Relaxed structures: In2Ga2SSe3

One point defect at a time was put into In2Ga2SSe3: Ga vacancy (site 3 of 4); Se vacancy (site 4 of 6). The perfect cell has 32 atoms. Its lattice was held, and the atoms relaxed.

A neutral Ga vacancy (site 3 of 4) in In2Ga2SSe3 (P1), 32-atom cell, relaxed in r2SCAN+D3(BJ):
31
Lattice="0 7.6394 0.0003 1.2702 3.8195 -6.5415 -16.8006 -1.9099 0.1313" pbc="T T T"
Se -14.076 3.81 -6.31
In 0.119 5.718 -6.086
In 0.164 9.54 -5.789
In -8.615 1.923 -5.074
In -8.619 5.731 -5.078
Se -1.405 3.879 -4.998
Se -1.403 7.56 -4.998
Ga -14.139 7.632 -4.682
Ga -6.037 5.736 -4.621
Ga -6.031 9.557 -4.615
Se -10.218 3.827 -4.229
Se -10.187 7.648 -4.207
S -13.624 1.843 -3.534
S -13.624 5.782 -3.534
Se -5.168 3.832 -3.336
Se -5.167 7.643 -3.339
Ga -0.902 3.883 -2.598
Ga -0.902 7.558 -2.598
S -2.066 1.9 -1.909
Ga -9.529 3.831 -1.903
Ga -9.509 7.645 -1.884
In -15.208 1.897 -1.679
In -15.207 5.725 -1.68
S -2.072 5.721 -1.673
In -6.955 3.832 -1.372
In -6.938 7.643 -1.364
Se -10.79 1.914 -1.026
Se -10.794 5.743 -1.021
Se -14.097 3.812 -0.233
Se -5.799 1.923 0.016
Se -5.791 5.732 0.024

A neutral Ga vacancy (site 3 of 4) in In2Ga2SSe3 (P1), 32-atom cell, relaxed in rVV10:
31
Lattice="0.0005 7.8162 -0.0003 1.2987 3.9084 -6.6928 -16.709 -1.9552 0.2247" pbc="T T T"
Se -13.919 3.898 -6.352
In 0.108 5.85 -6.231
In 0.169 9.762 -5.932
In -8.571 1.972 -5.139
Se -1.444 3.965 -5.122
In -8.576 5.858 -5.144
Se -1.44 7.74 -5.122
Ga -5.942 5.865 -4.677
Ga -13.994 7.808 -4.708
Ga -5.933 9.779 -4.669
Se -10.211 3.915 -4.274
Se -10.157 7.824 -4.244
S -13.485 1.891 -3.554
S -13.481 5.912 -3.553
Se -5.049 3.921 -3.361
Se -5.051 7.817 -3.368
Ga -0.908 3.974 -2.666
Ga -0.907 7.732 -2.666
S -2.102 1.944 -1.953
Ga -9.506 3.92 -1.893
Ga -9.472 7.82 -1.868
S -2.104 5.854 -1.721
In -15.076 1.927 -1.632
In -15.073 5.87 -1.634
In -6.876 3.921 -1.355
In -6.849 7.817 -1.342
Se -10.791 1.954 -0.995
Se -10.797 5.88 -0.988
Se -13.95 3.899 -0.163
Se -5.701 1.971 0.064
Se -5.689 5.861 0.075

A neutral Se vacancy (site 4 of 6) in In2Ga2SSe3 (P1), 32-atom cell, relaxed in r2SCAN+D3(BJ):
31
Lattice="0 7.6394 0.0003 1.2702 3.8195 -6.5415 -16.8006 -1.9099 0.1313" pbc="T T T"
In -0.217 9.541 -5.764
In -0.075 5.723 -5.716
In -8.642 1.916 -5.066
Ga -14.305 3.813 -5.125
In -8.64 5.735 -5.065
Se -1.644 3.841 -4.771
Se -1.648 7.603 -4.772
Ga -14.561 7.632 -4.705
Ga -6.064 5.734 -4.598
Ga -6.067 9.556 -4.597
Se -10.221 3.826 -4.199
Se -10.235 7.645 -4.221
S -13.572 1.901 -3.871
S -13.569 5.724 -3.871
Se -5.203 3.825 -3.314
Se -5.215 7.646 -3.309
Ga -0.82 3.807 -2.438
Ga -0.823 7.637 -2.44
Ga -9.527 3.826 -1.876
Ga -9.572 7.645 -1.883
In -15.041 2.277 -1.708
In -15.043 5.353 -1.712
S -1.999 1.902 -1.63
S -2.056 5.722 -1.647
In -7.004 0.007 -1.351
In -6.973 3.825 -1.345
Se -10.833 1.932 -1.013
Se -10.833 5.72 -1.013
Se -14.095 -0.007 -0.497
Se -5.833 1.908 0.034
Se -5.835 5.744 0.035

A neutral Se vacancy (site 4 of 6) in In2Ga2SSe3 (P1), 32-atom cell, relaxed in rVV10:
31
Lattice="0.0005 7.8162 -0.0003 1.2987 3.9084 -6.6928 -16.709 -1.9552 0.2247" pbc="T T T"
Se -4.436 5.857 -6.614
Se -4.445 9.79 -6.615
In -0.074 5.857 -5.863
In -0.243 9.761 -5.921
Ga -14.169 3.902 -5.16
In -8.602 1.959 -5.135
In -8.6 5.868 -5.135
Se -1.656 3.932 -4.873
Se -1.665 7.777 -4.878
Ga -14.429 7.806 -4.772
Ga -5.972 5.867 -4.659
Ga -5.976 9.777 -4.658
Se -10.225 7.822 -4.274
Se -10.203 3.915 -4.24
S -13.433 1.938 -3.884
S -13.427 5.861 -3.884
Se -5.09 3.913 -3.344
Se -5.109 7.824 -3.335
Ga -0.814 3.896 -2.477
Ga -0.812 7.815 -2.483
Ga -9.493 3.913 -1.867
Ga -9.561 7.822 -1.877
S -2.03 1.947 -1.669
S -2.097 5.855 -1.695
In -14.879 2.322 -1.643
In -14.877 5.476 -1.645
In -6.939 0.01 -1.336
In -6.89 3.911 -1.326
Se -10.843 1.985 -0.984
Se -10.842 5.842 -0.985
Se -13.925 -0.01 -0.404
